Relaxed structures: LaAlO3

A uniaxial stress strained LaAlO3 along [111]. Positive strain is tensile. The atoms and the rest of the lattice relaxed, so that the only stress is the imposed one.

LaAlO3 (Pm-3m), unstable to distortion according to a learned potential, relaxed in PW91 (GPAW):
{"group": "Pm-3m", "cell": {"a": 3.815}, "sites": [["Al", "1a", 0, 0, 0], ["La", "1b", 0.5, 0.5, 0.5], ["O", "3d", 0, 0, 0.5]]}

LaAlO3 (Pm-3m), unstable to distortion according to a learned potential, relaxed in SCAN (GPAW):
{"group": "Pm-3m", "cell": {"a": 3.791}, "sites": [["Al", "1a", 0, 0, 0], ["La", "1b", 0.5, 0.5, 0.5], ["O", "3d", 0, 0, 0.5]]}

LaAlO3 (Pm-3m), -1.6% uniaxial strain along [111], relaxed in r2SCAN (VASP):
{"group": "R-3m", "cell": {"a": 5.367, "c": 6.449}, "sites": [["Al", "3a", 0, 0, 0], ["La", "3b", 0, 0, 0.5], ["O", "9d", 0, 0.5, 0.5]]}

LaAlO3 (Pm-3m), -1.6% uniaxial strain along [111], relaxed in PBE (Quantum ESPRESSO):
{"group": "R-3m", "cell": {"a": 5.415, "c": 6.505}, "sites": [["Al", "3a", 0, 0, 0], ["La", "3b", 0, 0, 0.5], ["O", "9d", 0, 0.5, 0.5]]}

LaAlO3 (Pm-3m), -1.6% uniaxial strain along [111], relaxed in PW91 (GPAW):
{"group": "R-3m", "cell": {"a": 5.412, "c": 6.502}, "sites": [["Al", "3a", 0, 0, 0], ["La", "3b", 0, 0, 0.5], ["O", "9d", 0, 0.5, 0.5]]}

LaAlO3 (Pm-3m), -1.6% uniaxial strain along [111], relaxed in SCAN (GPAW):
{"group": "R-3m", "cell": {"a": 5.378, "c": 6.461}, "sites": [["Al", "3a", 0, 0, 0], ["La", "3b", 0, 0, 0.5], ["O", "9d", 0, 0.5, 0.5]]}

LaAlO3 (Pm-3m), -0.8% uniaxial strain along [111], relaxed in r2SCAN (VASP):
{"group": "R-3m", "cell": {"a": 5.359, "c": 6.501}, "sites": [["Al", "3a", 0, 0, 0], ["La", "3b", 0, 0, 0.5], ["O", "9d", 0, 0.5, 0.5]]}

LaAlO3 (Pm-3m), -0.8% uniaxial strain along [111], relaxed in PBE (Quantum ESPRESSO):
{"group": "R-3m", "cell": {"a": 5.406, "c": 6.558}, "sites": [["Al", "3a", 0, 0, 0], ["La", "3b", 0, 0, 0.5], ["O", "9d", 0, 0.5, 0.5]]}

LaAlO3 (Pm-3m), -0.8% uniaxial strain along [111], relaxed in PW91 (GPAW):
{"group": "R-3m", "cell": {"a": 5.403, "c": 6.555}, "sites": [["Al", "3a", 0, 0, 0], ["La", "3b", 0, 0, 0.5], ["O", "9d", 0, 0.5, 0.5]]}

LaAlO3 (Pm-3m), -0.8% uniaxial strain along [111], relaxed in SCAN (GPAW):
{"group": "R-3m", "cell": {"a": 5.369, "c": 6.513}, "sites": [["Al", "3a", 0, 0, 0], ["La", "3b", 0, 0, 0.5], ["O", "9d", 0, 0.5, 0.5]]}

LaAlO3 (Pm-3m), +0.8% uniaxial strain along [111], relaxed in r2SCAN (VASP):
{"group": "R-3m", "cell": {"a": 5.343, "c": 6.606}, "sites": [["Al", "3a", 0, 0, 0], ["La", "3b", 0, 0, 0.5], ["O", "9d", 0, 0.5, 0.5]]}

LaAlO3 (Pm-3m), +0.8% uniaxial strain along [111], relaxed in PBE (Quantum ESPRESSO):
{"group": "R-3m", "cell": {"a": 5.39, "c": 6.664}, "sites": [["Al", "3a", 0, 0, 0], ["La", "3b", 0, 0, 0.5], ["O", "9d", 0, 0.5, 0.5]]}

LaAlO3 (Pm-3m), +0.8% uniaxial strain along [111], relaxed in PW91 (GPAW):
{"group": "R-3m", "cell": {"a": 5.386, "c": 6.66}, "sites": [["Al", "3a", 0, 0, 0], ["La", "3b", 0, 0, 0.5], ["O", "9d", 0, 0.5, 0.5]]}

LaAlO3 (Pm-3m), +0.8% uniaxial strain along [111], relaxed in SCAN (GPAW):
{"group": "R-3m", "cell": {"a": 5.353, "c": 6.619}, "sites": [["Al", "3a", 0, 0, 0], ["La", "3b", 0, 0, 0.5], ["O", "9d", 0, 0.5, 0.5]]}

LaAlO3 (Pm-3m), +1.6% uniaxial strain along [111], relaxed in r2SCAN (VASP):
{"group": "R-3m", "cell": {"a": 5.336, "c": 6.659}, "sites": [["Al", "3a", 0, 0, 0], ["La", "3b", 0, 0, 0.5], ["O", "9d", 0, 0.5, 0.5]]}

LaAlO3 (Pm-3m), +1.6% uniaxial strain along [111], relaxed in PBE (Quantum ESPRESSO):
{"group": "R-3m", "cell": {"a": 5.382, "c": 6.717}, "sites": [["Al", "3a", 0, 0, 0], ["La", "3b", 0, 0, 0.5], ["O", "9d", 0, 0.5, 0.5]]}

LaAlO3 (Pm-3m), +1.6% uniaxial strain along [111], relaxed in PW91 (GPAW):
{"group": "R-3m", "cell": {"a": 5.378, "c": 6.713}, "sites": [["Al", "3a", 0, 0, 0], ["La", "3b", 0, 0, 0.5], ["O", "9d", 0, 0.5, 0.5]]}

LaAlO3 (Pm-3m), +1.6% uniaxial strain along [111], relaxed in SCAN (GPAW):
{"group": "R-3m", "cell": {"a": 5.346, "c": 6.671}, "sites": [["Al", "3a", 0, 0, 0], ["La", "3b", 0, 0, 0.5], ["O", "9d", 0, 0.5, 0.5]]}

LaAlO3 (Pm-3m), +1.6% uniaxial strain along [111], other dimensions held, relaxed in r2SCAN (VASP):
{"group": "R-3m", "cell": {"a": 5.351, "c": 6.659}, "sites": [["Al", "3a", 0, 0, 0], ["La", "3b", 0, 0, 0.5], ["O", "9d", 0, 0.5, 0.5]]}

LaAlO3 (Pm-3m), +1.6% uniaxial strain along [111], other dimensions held, relaxed in PBE (Quantum ESPRESSO):
{"group": "R-3m", "cell": {"a": 5.398, "c": 6.717}, "sites": [["Al", "3a", 0, 0, 0], ["La", "3b", 0, 0, 0.5], ["O", "9d", 0, 0.5, 0.5]]}

LaAlO3 (Pm-3m), +1.6% uniaxial strain along [111], other dimensions held, relaxed in PW91 (GPAW):
{"group": "R-3m", "cell": {"a": 5.395, "c": 6.713}, "sites": [["Al", "3a", 0, 0, 0], ["La", "3b", 0, 0, 0.5], ["O", "9d", 0, 0.5, 0.5]]}

LaAlO3 (Pm-3m), +1.6% uniaxial strain along [111], other dimensions held, relaxed in SCAN (GPAW):
{"group": "R-3m", "cell": {"a": 5.361, "c": 6.671}, "sites": [["Al", "3a", 0, 0, 0], ["La", "3b", 0, 0, 0.5], ["O", "9d", 0, 0.5, 0.5]]}
